KUF6 (R-3)

KUF6 was derived from CsUF6 (R-3) by replacing Cs by K.

Method
PBEsol: plane-wave DFT, gave the structure
HSE06: hybrid DFT, relaxed for itself

Computing times, on virtual CPUs of a shared AMD EPYC server
Method | k-points | One run
PBEsol | 5×5×5 | 32 s on 1 CPU
r2SCAN | 5×5×5 | 42 s on 1 CPU
HSE06 | 3×3×3 | 78 s on 2 CPUs
One run is the wall time to compute the 8-atom cell from scratch, at fixed geometry with those k-points, plus any analysis of its bands, orbitals and charges, which differs between methods. Semilocal runs correct the energies, forces and stresses of HSE06 for a coarse k-mesh, and a single run's time leaves them out.

In compounds of U, Np and Pu the orbital moment opposes the spin and is usually the larger, so a spin moment doesn't compare with a measured moment. Spin-orbit coupling is strong in a 5f shell, and a method leaves it out unless its name or settings say otherwise. Spin-orbit coupling splits 5f bands by about 1 eV, so the gaps, masses and densities of states of a method without it are rough. PBEsol: Without a Hubbard U, the 5f levels lie too near the Fermi level, and PBEsol's volumes for magnetic 5f compounds are typically 4 to 5% below the measured ones. HSE06: A partly filled 5f shell can settle in one of several states, which need not be the lowest, nor the same in every cell. The HSE06 k-mesh is coarse, which can put its gap about 0.05 eV off. Bulk KUF6 was computed with parallel spins. At its relaxed geometry under PBEsol, the lower of two antiparallel starts ends within 15 meV per magnetic atom, so the true order is left open.

Structure
The crystal is trigonal (R-3). Its primitive cell in extended XYZ format, in Å:
8
Lattice="3.8259 2.2089 2.6542 -3.8259 2.2089 2.6542 0 -4.4177 2.6542" pbc="T T T"
F 2.23 1.798 3.911
F 0.442 -2.83 3.911
F 2.672 -1.032 4.052
F -0.442 2.83 4.052
F -2.23 -1.798 4.052
F -2.672 1.032 3.911
K 0 0 3.981
U 0 0 0

Properties
Property | Method and value
Band gap (eV) | PBEsol gives 0.80, HSE06 gives 4.34
Formation energy (eV/atom) | PBEsol gives −3.374, HSE06 gives −3.686
Spin moment per atom (μB) | PBEsol gives 0.12, HSE06 gives 0.12
Volume per atom (Å³) | PBEsol gives 16.82, HSE06 gives 17.80

In PBEsol the valence edge is mainly U f; the conduction edge is mainly U f. LDA+U in a DFT program disagrees on the volume per atom, giving 14.35 Å³.

Experiment
A sample of this composition has been made, with a cell that fits C2/m (Scheibe et al., 2025).

Stability
At 0 K, PBEsol finds no imaginary vibration at the zone centre, though the machine-learned potential SevenNet-0 finds a vibration that is very soft or unstable.